CuZnH2 (P4/mmm)

CuZnH2 was built from AgZnH2 (P4/mmm; itself made from LiNiH2 by substitution) by replacing Ag by Cu.

How was it computed?
The geometry is from r2SCAN (VASP, 520 eV cutoff) under symmetry constraints. Values from PBEsol (VASP) and the machine-learned potential PET-OMAD-S follow a separate relaxation.

Computing times, on virtual CPUs of a shared Intel Xeon server
Method | k-points | One run
r2SCAN (VASP) | 12×12×10 | not given
r2SCAN (GPAW) | 12×12×10 | 93 s on 2 CPUs
PBEsol (VASP) | 12×12×10 | not given
PET-OMAD-S | n/a | under 1 s on 1 CPU
One run is the wall time to compute the 4-atom cell from scratch, at fixed geometry with those k-points, plus any analysis of its bands, orbitals and charges, which differs between methods.

The cell's proportions changed by 67% as it relaxed. A machine-learned potential finds that this structure, once disturbed, distorts and gains at least 324 meV per atom. The Fermi velocity is from interpolated bands, which at times puts it 10 to 20% too low. The density of states is a broadened average over interpolated bands, and can be 20% or more from the value at the Fermi level itself.

What does the calculation predict?
Property | r2SCAN | PBEsol | PET-OMAD-S
Formation energy (eV/atom) | 0.557 | 0.480 | 0.463
Volume per atom (Å³) | 8.59 | 8.38 | 8.15
Density of states at E_F (states/eV per atom) | 0.22 | 0.24 | n/a
Mean Fermi velocity (10⁵ m/s) | 9.2 | 9.1 | n/a

It has no band gap in r2SCAN. Local-orbital PBEsol in the program SIESTA has no result, as it relaxes the parent to another structure.

What is known of its stability?
At 0 K, PBEsol finds it unstable, with imaginary vibration at the zone centre (down to 754i cm⁻¹). In r2SCAN it is unstable against its elements.

Where are the atoms?
The crystal is tetragonal (P4/mmm). Its primitive cell in fractional coordinates:
a, b, c = 3.619, 3.619, 2.624 Å; α, β, γ = 90°, 90°, 90°
H 0.5 0 0.5
H 0 0.5 0.5
Zn 0.5 0.5 0.5
Cu 0 0 0